Relaxed structures: InGaP2

In InGaP2, one P atom in 14 was replaced by O or Ge. All runs used one cell of 28 atoms, in which the atoms and the lattice relaxed.

InGaP2 (R-3m), relaxed in PBE (VASP):
{"group": "R-3m", "cell": {"a": 3.788, "c": 18.485}, "sites": [["Ga", "3b", 0, 0, 0.5], ["In", "3a", 0, 0, 0], ["P", "6c", 0, 0, 0.2421]]}

O substituting for P in InGaP2 (R-3m), 1 in 14, relaxed in PBE (VASP):
{"group": "R3", "cell": {"a": 9.96, "c": 18.635}, "sites": [["Ga", "3a", 0, 0, 0.3545], ["Ga", "9b", 0.0485, 0.7969, 0.0163], ["Ga", "9b", 0.1386, 0.4261, 0.3548], ["In", "3a", 0, 0, 0.8569], ["In", "9b", 0.0544, 0.8152, 0.5241], ["In", "9b", 0.1607, 0.4477, 0.848], ["O", "3a", 0, 0, 0.1322], ["P", "3a", 0, 0, 0.6167], ["P", "9b", 0.0515, 0.8098, 0.768], ["P", "9b", 0.0525, 0.8148, 0.2801], ["P", "9b", 0.1435, 0.4209, 0.1008], ["P", "9b", 0.1498, 0.436, 0.6212]]}

Ge substituting for P in InGaP2 (R-3m), 1 in 14, relaxed in PBE (VASP):
{"group": "R3", "cell": {"a": 10.187, "c": 18.699}, "sites": [["Ga", "3a", 0, 0, 0.2158], ["Ga", "9b", 0.0279, 0.5947, 0.5514], ["Ga", "9b", 0.1287, 0.433, 0.2166], ["Ge", "3a", 0, 0, 0.8838], ["In", "3a", 0, 0, 0.7103], ["In", "9b", 0.0394, 0.8073, 0.3874], ["In", "9b", 0.1418, 0.4058, 0.7182], ["P", "3a", 0, 0, 0.4775], ["P", "9b", 0.0429, 0.8025, 0.625], ["P", "9b", 0.0628, 0.8304, 0.1337], ["P", "9b", 0.132, 0.4271, 0.9632], ["P", "9b", 0.1513, 0.4365, 0.4752]]}
